Relaxed structures: MgZr2Ti

Films of MgZr2Ti with (110) faces were cut to different thicknesses. Each has the bulk's composition, and bare surfaces. Indices refer to the conventional cell of the ordered crystal (P4/mmm). The in-plane lattice was held at the bulk's, and all atoms relaxed.

The (110) surface of MgZr2Ti (P4/mmm), 4.3 Å film, relaxed in r2SCAN:
8
Lattice="9.3677 0 0 0 4.2977 0 0 0 15.1298" pbc="T T F"
Zr 2.542 0 6.537
Zr 6.825 0 6.537
Mg 0 2.149 6.588
Ti 4.684 2.149 6.725
Ti 4.684 0 8.405
Mg 0 0 8.542
Zr 2.542 2.149 8.593
Zr 6.825 2.149 8.593

The (110) surface of MgZr2Ti (P4/mmm), 4.3 Å film, relaxed in PBEsol:
8
Lattice="9.215 0 0 0 4.2598 0 0 0 15.1298" pbc="T T F"
Zr 2.511 0 6.55
Zr 6.704 0 6.55
Mg 0 2.13 6.568
Ti 4.607 2.13 6.718
Ti 4.607 0 8.412
Mg 0 0 8.562
Zr 2.511 2.13 8.58
Zr 6.704 2.13 8.58

The (110) surface of MgZr2Ti (P4/mmm), 6.4 Å film, relaxed in r2SCAN:
12
Lattice="9.3677 0 0 0 4.2977 0 0 0 17.2596" pbc="T T F"
Mg 0 2.149 6.418
Zr 2.617 0 6.507
Zr 6.751 0 6.507
Ti 4.684 2.149 6.826
Mg 0 0 8.63
Ti 4.684 0 8.63
Zr 2.407 2.149 8.63
Zr 6.96 2.149 8.63
Ti 4.684 2.149 10.434
Zr 2.617 0 10.752
Zr 6.751 0 10.752
Mg 0 2.149 10.842

The (110) surface of MgZr2Ti (P4/mmm), 6.4 Å film, relaxed in PBEsol:
12
Lattice="9.215 0 0 0 4.2598 0 0 0 17.2596" pbc="T T F"
Mg 0 2.13 6.402
Zr 2.578 0 6.552
Zr 6.637 0 6.552
Ti 4.607 2.13 6.854
Mg 0 0 8.63
Ti 4.607 0 8.63
Zr 2.341 2.13 8.63
Zr 6.874 2.13 8.63
Ti 4.607 2.13 10.406
Zr 2.578 0 10.708
Zr 6.637 0 10.708
Mg 0 2.13 10.857

The (110) surface of MgZr2Ti (P4/mmm), 8.5 Å film, relaxed in r2SCAN:
16
Lattice="9.3677 0 0 0 4.2977 0 0 0 19.3894" pbc="T T F"
Mg 0 2.149 6.347
Zr 2.647 0 6.478
Zr 6.721 0 6.478
Ti 4.684 2.149 6.859
Mg 0 0 8.491
Zr 2.45 2.149 8.586
Zr 6.918 2.149 8.586
Ti 4.684 0 8.67
Ti 4.684 2.149 10.719
Zr 2.45 0 10.803
Zr 6.918 0 10.803
Mg 0 2.149 10.898
Ti 4.684 0 12.531
Zr 2.647 2.149 12.911
Zr 6.721 2.149 12.911
Mg 0 0 13.042

The (110) surface of MgZr2Ti (P4/mmm), 8.5 Å film, relaxed in PBEsol:
16
Lattice="9.215 0 0 0 4.2598 0 0 0 19.3894" pbc="T T F"
Mg 0 2.13 6.321
Zr 2.658 0 6.53
Zr 6.557 0 6.53
Ti 4.607 2.13 6.986
Mg 0 0 8.481
Zr 2.336 2.13 8.591
Zr 6.879 2.13 8.591
Ti 4.607 0 8.743
Ti 4.607 2.13 10.646
Zr 2.336 0 10.798
Zr 6.879 0 10.798
Mg 0 2.13 10.909
Ti 4.607 0 12.403
Zr 2.658 2.13 12.859
Zr 6.557 2.13 12.859
Mg 0 0 13.068
